Sc2Sb2Se3Te3 (Cm)

This crystal was modelled from Bi2Sb2Se3Te3 (Cm; itself made from BiSbTe3 by substitution) by replacing Bi by Sc.

Method
PBE+D3(BJ): plane-wave DFT (VASP), gave the structure
SevenNet-0+D3(BJ): machine-learned potential, relaxed for itself
r2SCAN+rVV10: meta-GGA DFT (VASP), at the PBE+D3(BJ) geometry

Computing times, on virtual CPUs of a shared server
Method | k-points | One run
PBE+D3(BJ) (VASP) | 6×4×6 | 5.3 min on 1 CPU
r2SCAN+rVV10 (VASP) | 6×4×6 | 8.5 min on 2 CPUs
SevenNet-0+D3(BJ) | n/a | under 1 s on 1 CPU
One run is the wall time to compute the 10-atom cell from scratch, at fixed geometry with those k-points, plus any analysis of its bands, orbitals and charges, which differs between methods.

Spin-orbit coupling is left out of the properties listed below, though the crystal holds Te. In PBE+D3(BJ), the valence edge lies off the points of symmetry and was only roughly located, which at times puts the hole mass 10% or more off.

Properties
Property | Method and value
Band gap (eV) | PBE+D3(BJ) gives 0.84, r2SCAN+rVV10 gives 0.99
Formation energy (eV/atom) | PBE+D3(BJ) gives −0.774, SevenNet-0+D3(BJ) gives −0.806
Volume per atom (Å³) | PBE+D3(BJ) gives 27.51, SevenNet-0+D3(BJ) gives 27.47
Bulk modulus (GPa) | SevenNet-0+D3(BJ) gives 39
Harmonic-mean hole mass (m_e) | PBE+D3(BJ) gives 0.68

In PBE+D3(BJ) the gap is nearly direct; the valence edge is mainly Se p and Te p; the conduction edge is mainly Sc d and Sb p.

Stability
At 0 K, SevenNet-0+D3(BJ) finds no imaginary vibration in a supercell of 80 atoms.

Structure
The crystal is monoclinic (Cm). Its primitive cell in POSCAR format:
Sc2Sb2Se3Te3
1.0
0 4.047 0
-0.8246 0 6.9572
9.7713 -2.0235 -0.0204
Se Sb Te Sc
3 2 3 2
Direct
0.1805 0.3962 0.3611
0.8304 0.6108 0.6607
0.6811 0.8912 0.3622
0.6042 0.1997 0.2083
0.1036 0.7029 0.2072
0.9924 0.999 0.9848
0.3181 0.1054 0.6363
0.4948 0.4964 0.9896
0.8981 0.309 0.7962
0.3968 0.7894 0.7936

Sb has 3 Se at 2.77 to 2.78 and 3 Te at 3.15 to 3.18 Å.